Relaxed structures: Nb3In

In Nb3In, one In atom in 8 was replaced by Mn or Ag. All runs used one cell of 32 atoms, in which the atoms and the lattice relaxed.

Mn substituting for In in Nb3In (Pm-3n), 1 in 8, relaxed in r2SCAN:
{"group": "Im-3", "cell": {"a": 10.558}, "sites": [["In", "6b", 0, 0, 0.5], ["In", "8c", 0.25, 0.25, 0.25], ["Mn", "2a", 0, 0, 0], ["Nb", "24g", 0, 0.1199, 0.2422], ["Nb", "24g", 0, 0.3737, 0.2496]]}

Mn substituting for In in Nb3In (Pm-3n), 1 in 8, relaxed in PBEsol:
{"group": "Im-3", "cell": {"a": 10.468}, "sites": [["In", "6b", 0, 0, 0.5], ["In", "8c", 0.25, 0.25, 0.25], ["Mn", "2a", 0, 0, 0], ["Nb", "24g", 0, 0.1203, 0.2417], ["Nb", "24g", 0, 0.3745, 0.2496]]}

Mn substituting for In in Nb3In (Pm-3n), 1 in 8, relaxed in HSE06:
{"group": "Im-3", "cell": {"a": 10.518}, "sites": [["In", "6b", 0, 0, 0.5], ["In", "8c", 0.25, 0.25, 0.25], ["Mn", "2a", 0, 0, 0], ["Nb", "24g", 0, 0.1186, 0.2427], ["Nb", "24g", 0, 0.372, 0.2501]]}

Ag substituting for In in Nb3In (Pm-3n), 1 in 8, relaxed in r2SCAN:
{"group": "Im-3", "cell": {"a": 10.593}, "sites": [["Ag", "2a", 0, 0, 0], ["In", "6b", 0, 0, 0.5], ["In", "8c", 0.25, 0.25, 0.25], ["Nb", "24g", 0, 0.1223, 0.2502], ["Nb", "24g", 0, 0.3729, 0.2497]]}

Ag substituting for In in Nb3In (Pm-3n), 1 in 8, relaxed in PBEsol:
{"group": "Im-3", "cell": {"a": 10.5}, "sites": [["Ag", "2a", 0, 0, 0], ["In", "6b", 0, 0, 0.5], ["In", "8c", 0.25, 0.25, 0.25], ["Nb", "24g", 0, 0.1227, 0.2493], ["Nb", "24g", 0, 0.3734, 0.2498]]}

Ag substituting for In in Nb3In (Pm-3n), 1 in 8, relaxed in HSE06:
{"group": "Im-3", "cell": {"a": 10.558}, "sites": [["Ag", "2a", 0, 0, 0], ["In", "6b", 0, 0, 0.5], ["In", "8c", 0.25, 0.25, 0.25], ["Nb", "24g", 0, 0.1208, 0.2525], ["Nb", "24g", 0, 0.3712, 0.2494]]}
